Relaxed structures: Ba2LaSbO6

In Ba2LaSbO6, one La atom in 4 was replaced by Mg or Zn. All runs used one cell of 40 atoms, in which the atoms and the lattice relaxed.

Mg substituting for La in Ba2LaSbO6 (R-3), 1 in 4, spin-polarized, relaxed in PBEsol:
{"group": "R-3", "cell": {"a": 12.071, "c": 14.645}, "sites": [["Ba", "6c", 0, 0, 0.2463], ["Ba", "18f", 0.0183, 0.5093, 0.7466], ["La", "9e", 0, 0.5, 0], ["Mg", "3a", 0, 0, 0], ["O", "18f", 0.0045, 0.2738, 0.7657], ["O", "18f", 0.0229, 0.7827, 0.747], ["O", "18f", 0.0358, 0.8863, 0.4207], ["O", "18f", 0.08, 0.1728, 0.9144], ["Sb", "3b", 0, 0, 0.5], ["Sb", "9d", 0, 0.5, 0.5]]}

Zn substituting for La in Ba2LaSbO6 (R-3), 1 in 4, relaxed in PBEsol:
{"group": "R-3", "cell": {"a": 12.068, "c": 14.645}, "sites": [["Ba", "6c", 0, 0, 0.2447], ["Ba", "18f", 0.0199, 0.5101, 0.7461], ["La", "9e", 0, 0.5, 0], ["O", "18f", 0.0045, 0.274, 0.7658], ["O", "18f", 0.023, 0.7829, 0.747], ["O", "18f", 0.0349, 0.8855, 0.4207], ["O", "18f", 0.0796, 0.1726, 0.9144], ["Sb", "3b", 0, 0, 0.5], ["Sb", "9d", 0, 0.5, 0.5], ["Zn", "3a", 0, 0, 0]]}
